Relaxed structures: HfZrTi2S8

Sheets with different numbers of (100) layers were taken from layered HfZrTi2S8, stacked as in the bulk. Indices refer to the conventional cell of the ordered crystal (C2/m). Each sheet stands free in vacuum, and its atoms and in-plane lattice relaxed.

HfZrTi2S8 (C2/m), relaxed in HSE06+D3 (VASP):
{"group": "C2/m", "cell": {"a": 13.295, "b": 3.519, "c": 12.19, "beta": 117.12}, "sites": [["Hf", "2a", 0, 0, 0], ["S", "4i", 0.1179, 0, 0.8869], ["S", "4i", 0.1185, 0, 0.385], ["S", "4i", 0.121, 0.5, 0.1485], ["S", "4i", 0.1215, 0.5, 0.6516], ["Ti", "4i", 0.0003, 0.5, 0.2493], ["Zr", "2c", 0, 0, 0.5]]}

HfZrTi2S8 (C2/m), relaxed in rVV10 (our DFT code):
{"group": "C2/m", "cell": {"a": 13.095, "b": 3.572, "c": 12.366, "beta": 118.02}, "sites": [["Hf", "2a", 0, 0, 0], ["S", "4i", 0.1227, 0, 0.8895], ["S", "4i", 0.1232, 0, 0.3879], ["S", "4i", 0.1256, 0.5, 0.1507], ["S", "4i", 0.1262, 0.5, 0.6532], ["Ti", "4i", 0.0001, 0.5, 0.2495], ["Zr", "2c", 0, 0, 0.5]]}

HfZrTi2S8 (C2/m), relaxed in r2SCAN+D3(BJ) (our DFT code):
{"group": "C2/m", "cell": {"a": 13.07, "b": 3.535, "c": 12.24, "beta": 117.79}, "sites": [["Hf", "2a", 0, 0, 0], ["S", "4i", 0.121, 0, 0.8888], ["S", "4i", 0.1216, 0, 0.387], ["S", "4i", 0.124, 0.5, 0.1498], ["S", "4i", 0.1245, 0.5, 0.6528], ["Ti", "4i", 0.0003, 0.5, 0.2493], ["Zr", "2c", 0, 0, 0.5]]}

A sheet of HfZrTi2S8 (C2/m), 1 layer, relaxed in HSE06+D3 (VASP):
12
Lattice="3.5249 0 0 0 12.2017 0 0 0 15.9171" pbc="T T F"
S 1.762 4.989 6.516
S 1.762 11.124 6.523
S 0 2.095 6.563
S 0 8.223 6.556
Hf 0 0 7.959
Ti 1.762 3.039 7.962
Zr 0 6.101 7.959
Ti 1.762 9.162 7.955
S 1.762 1.078 9.394
S 0 3.978 9.361
S 1.762 7.213 9.401
S 0 10.107 9.354

A sheet of HfZrTi2S8 (C2/m), 1 layer, relaxed in rVV10 (our DFT code):
12
Lattice="3.5773 0 0 0 12.3658 0 0 0 15.9171" pbc="T T F"
S 0 2.123 6.547
S 1.789 5.064 6.499
S 0 8.328 6.54
S 1.789 11.276 6.504
Hf 0 0 7.959
Ti 1.789 3.084 7.962
Zr 0 6.183 7.959
Ti 1.789 9.282 7.955
S 1.789 1.09 9.414
S 0 4.038 9.377
S 1.789 7.302 9.418
S 0 10.243 9.371

A sheet of HfZrTi2S8 (C2/m), 1 layer, relaxed in r2SCAN+D3(BJ) (our DFT code):
12
Lattice="3.5452 0 0 0 12.2597 0 0 0 15.9171" pbc="T T F"
S 1.773 5.017 6.516
S 1.773 11.181 6.522
S 0 2.103 6.563
S 0 8.259 6.555
Hf 0 0 7.959
Ti 1.773 3.055 7.963
Zr 0 6.13 7.959
Ti 1.773 9.205 7.954
S 1.773 1.079 9.396
S 0 4.001 9.362
S 1.773 7.243 9.401
S 0 10.157 9.354

A sheet of HfZrTi2S8 (C2/m), 2 layers, relaxed in HSE06+D3 (VASP):
24
Lattice="3.5216 0 0 0 12.1916 0 0 0 21.6986" pbc="T T F"
S 1.761 4.982 6.414
S 1.761 11.112 6.421
S 0 2.096 6.465
S 0 8.22 6.458
Ti 1.761 3.034 7.871
Zr 0 6.095 7.853
Ti 1.761 9.152 7.863
Hf 0 12.19 7.853
S 1.761 1.075 9.291
S 0 3.978 9.264
S 1.761 7.204 9.297
S 0 10.101 9.257
S 0 1.955 12.401
S 1.761 5.181 12.434
S 0 8.084 12.408
S 1.761 11.25 12.442
Ti 0 0.008 13.835
Zr 1.761 3.064 13.846
Ti 0 6.125 13.828
Hf 1.761 9.161 13.846
S 1.761 0.94 15.241
S 1.761 7.063 15.234
S 0 4.177 15.284
S 0 10.238 15.278

A sheet of HfZrTi2S8 (C2/m), 2 layers, relaxed in rVV10 (our DFT code):
24
Lattice="3.5762 0 0 0 12.3622 0 0 0 21.6986" pbc="T T F"
S 0 2.137 6.55
S 1.788 5.058 6.485
S 0 8.342 6.543
S 1.788 11.271 6.494
Zr 0 6.176 7.92
Hf 0 12.357 7.927
Ti 1.788 3.067 7.989
Ti 1.788 9.262 7.985
S 1.788 1.088 9.403
S 0 4.055 9.384
S 1.788 7.294 9.405
S 0 10.256 9.379
S 0 1.993 12.294
S 1.788 5.232 12.314
S 0 8.199 12.296
S 1.788 11.393 12.32
Ti 0 0.025 13.714
Ti 0 6.22 13.709
Zr 1.788 3.111 13.778
Hf 1.788 9.293 13.772
S 1.788 7.151 15.149
S 1.788 0.945 15.156
S 0 4.229 15.214
S 0 10.378 15.205

A sheet of HfZrTi2S8 (C2/m), 2 layers, relaxed in r2SCAN+D3(BJ) (our DFT code):
24
Lattice="3.5421 0 0 0 12.249 0 0 0 21.6986" pbc="T T F"
S 1.771 5.006 6.504
S 1.771 11.166 6.512
S 0 2.107 6.561
S 0 8.259 6.553
Zr 0 6.123 7.933
Hf 0 12.247 7.935
Ti 1.771 3.044 7.976
Ti 1.771 9.189 7.969
S 1.771 1.073 9.383
S 0 4.005 9.361
S 1.771 7.229 9.387
S 0 10.155 9.354
S 0 1.973 12.311
S 1.771 5.197 12.338
S 0 8.129 12.316
S 1.771 11.296 12.345
Ti 0 0.013 13.73
Ti 0 6.158 13.723
Zr 1.771 3.08 13.766
Hf 1.771 9.205 13.763
S 1.771 0.943 15.146
S 1.771 7.095 15.138
S 0 4.196 15.194
S 0 10.285 15.187
